Cu5Ta3 (P-6m2)

Cu5Ta3 was modelled from Cu5Al3 (P-6m2; itself made from IrAl3 by substitution) by replacing Al by Co, then replacing Co by Ta.

The geometry is from PBE (VASP, 500 eV cutoff) under symmetry constraints. Values from the machine-learned potential SevenNet-0 and PBEsol (our DFT code) follow a separate relaxation.

Computing times, on virtual CPUs of a shared Intel Xeon (Granite Rapids) server
Method | k-points | One run
PBE (VASP) | 11×11×5 | not given
PBEsol (our DFT code) | 11×11×5 | 38 s on 1 CPU
SevenNet-0 | n/a | under 1 s on 1 CPU
One run is the wall time to compute the 8-atom cell from scratch, at fixed geometry with those k-points, plus any analysis of its bands, orbitals and charges, which differs between methods.

A machine-learned potential finds that this structure, once disturbed, distorts and gains at least 115 meV per atom. The density of states is a broadened average over interpolated bands, and can be 20% or more from the value at the Fermi level itself.

Hexagonal, P-6m2 (No. 187), with a = 4.238 Å, c = 7.733 Å
Ta 1b (0, 0, 1/2), 2i (2/3, 1/3, 0.173)
Cu 1a (0, 0, 0), 2h (1/3, 2/3, 0.336), 1c (1/3, 2/3, 0), 1f (2/3, 1/3, 1/2)

Property | Method and value
Formation energy (eV/atom) | PBE gives 0.375, SevenNet-0 gives 0.283, PBEsol gives 0.362
Volume per atom (Å³) | PBE gives 15.04, SevenNet-0 gives 14.64, PBEsol gives 14.41
Density of states at E_F (states/eV per atom) | PBE gives 1.02, PBEsol gives 0.98

It has no band gap in PBE.

At 0 K, SevenNet-0 finds it unstable against strain. In PBE it is unstable against its elements.